Relaxed structures: MgCdZn2O4

The amount of F in MgCdZn2O4 was varied, by putting it in place of one O atom (next to 1 Cd, 2 Mg and 1 Zn) in cells of 32, 16 and 8 atoms. In each cell the atoms and the lattice relaxed.

MgCdZn2O4 (Pm), relaxed in PBE (Quantum ESPRESSO):
{"group": "Pm", "cell": {"a": 4.728, "b": 3.341, "c": 6.741, "beta": 90.03}, "sites": [["Cd", "1b", 0.4949, 0.5, 0.2494], ["Mg", "1a", 0.0036, 0, 0.5123], ["O", "1a", 0.741, 0, 0.7476], ["O", "1a", 0.8023, 0, 0.2527], ["O", "1b", 0.2315, 0.5, 0.5204], ["O", "1b", 0.2323, 0.5, 0.9788], ["Zn", "1a", 0.9944, 0, 0.9896], ["Zn", "1b", 0.5, 0.5, 0.7493]]}

F substituting for O (next to 1 Cd, 2 Mg and 1 Zn) in MgCdZn2O4 (Pm), 6.25% F, relaxed in PBE (Quantum ESPRESSO):
32
Lattice="-4.7654 6.7073 0.0021 -4.7654 -6.7073 0.0021 -4.7684 0 6.7714" pbc="T T T"
Zn -4.78 -0.022 0.046
Zn -4.78 3.375 0.046
Zn -4.78 -3.332 0.086
O -3.653 -1.675 0.149
Zn -9.545 -0.021 0.088
O -8.419 -1.678 0.151
O -8.433 1.677 0.196
O -3.686 1.677 0.156
Zn -6.962 1.677 1.474
O -6.006 -3.361 1.711
Zn -7.16 -1.686 1.698
Zn -2.394 -1.667 1.696
O -5.996 -0.012 1.717
O -1.241 0.008 1.709
Zn -2.401 1.677 1.715
O -5.996 3.365 1.717
O -8.434 -1.664 3.242
O -3.668 -1.689 3.24
O -3.679 1.677 3.243
Mg -4.821 -3.282 3.31
Mg -9.586 -0.072 3.312
Mg -4.739 -0.003 3.302
F -8.562 1.677 3.263
Mg -4.739 3.356 3.302
Cd -7.205 -5.03 5.079
O -10.453 -3.335 5.059
Cd -7.179 -1.677 5.086
O -10.488 0.013 5.059
O -5.687 -0.019 5.057
O -10.488 3.34 5.059
Cd -7.179 5.031 5.086
Cd -7.045 1.677 5.268

F substituting for O (next to 1 Cd, 2 Mg and 1 Zn) in MgCdZn2O4 (Pm), 12.5% F, relaxed in PBE (Quantum ESPRESSO):
16
Lattice="-4.8036 3.3618 -0.0023 4.8036 3.3618 0.0023 -0.0034 -3.3618 -6.8113" pbc="T T T"
Zn 0 -0.001 -6.755
Zn 0 3.363 -6.755
O 1.109 -1.681 -6.622
O 1.094 1.681 -6.62
Zn -2.231 1.681 -5.34
O -1.246 -0.011 -5.082
O 3.557 0.011 -5.079
Zn 2.38 1.681 -5.082
F -3.853 1.681 -3.589
O 1.091 1.681 -3.55
Mg -0.047 0.067 -3.48
Mg -0.047 3.295 -3.48
O -0.933 -0.022 -1.721
Cd 2.36 1.681 -1.705
O -0.933 3.383 -1.721
Cd -2.334 1.681 -1.531

F substituting for O (next to 1 Cd, 2 Mg and 1 Zn) in MgCdZn2O4 (Pm), 25% F, relaxed in PBE (Quantum ESPRESSO):
8
Lattice="0 -3.3273 0 -4.9753 0 -0.0798 -0.1128 0 -6.8449" pbc="T T T"
Zn -4.977 0 -6.863
O -3.856 -1.664 -6.653
Zn -2.421 -1.664 -5.342
O -1.363 0 -5.122
F -4.211 -1.664 -3.782
Mg -0.254 0 -3.456
Cd -2.463 -1.664 -1.705
O -0.92 0 -1.621
